Crystal record: Sr2Mg2SiGe (P21/m)

This crystal was built from Sr2Mg2SiGe (P4mm) by rearranging the Si and Ge atoms into a pattern of space group P21/m.

How was it computed?
The geometry is from r2SCAN (our DFT code, 500 eV cutoff) under symmetry constraints. Single-point runs followed with LDA (VASP). Values from PBEsol (our DFT code) and the machine-learned potential PET-OMAD-S follow a separate relaxation.

Computing times, on virtual CPUs of a shared AMD EPYC server
Method | k-points | One run
r2SCAN (our DFT code) | 4×7×4 | 1.7 min on 1 CPU
r2SCAN (VASP) | 4×7×4 | not given
PBEsol (our DFT code) | 4×7×4 | 77 s on 1 CPU
LDA (VASP) | 4×7×4 | not given
LAK (VASP) | 4×7×4 | not given
OFR2 (VASP) | 4×7×4 | not given
HSE06 (our DFT code) | 4×7×4 | 3 min on 6 CPUs
PET-OMAD-S | n/a | under 1 s on 1 CPU
One run is the wall time to compute the 12-atom cell from scratch, at fixed geometry with those k-points, plus any analysis of its bands, orbitals and charges, which differs between methods.

The density of states is a broadened average over interpolated bands, and can be 20% or more from the value at the Fermi level itself.

Where are the atoms?
The crystal is monoclinic, P21/m (No. 11), with a = 8.813 Å, b = 4.545 Å, c = 8.813 Å, β = 117.9°. Its sites are Mg 2e (0.124, 1/4, 0.625), 2e (0.626, 1/4, 0.125); Si 2e (0.983, 1/4, 0.267); Ge 2e (0.515, 3/4, 0.235); Sr 2e (0.204, 1/4, 0.045), 2e (0.295, 3/4, 0.454).

What does the calculation predict?
Formation energy (eV/atom): r2SCAN gives −0.560, PBEsol gives −0.502, PET-OMAD-S gives −0.503
Volume per atom (Å³): r2SCAN gives 25.99, PBEsol gives 25.36, PET-OMAD-S gives 25.28
Bulk modulus (GPa): PET-OMAD-S gives 41
Density of states within 0.4 eV of E_F (states/eV per atom): r2SCAN gives 0.08, PBEsol gives 0.17, LDA gives 0.18

It has no band gap in r2SCAN, and the states at the Fermi level are mainly Ge p and Si p.

What is known of its stability?
At 0 K, PET-OMAD-S finds no imaginary vibration in a supercell of 24 atoms.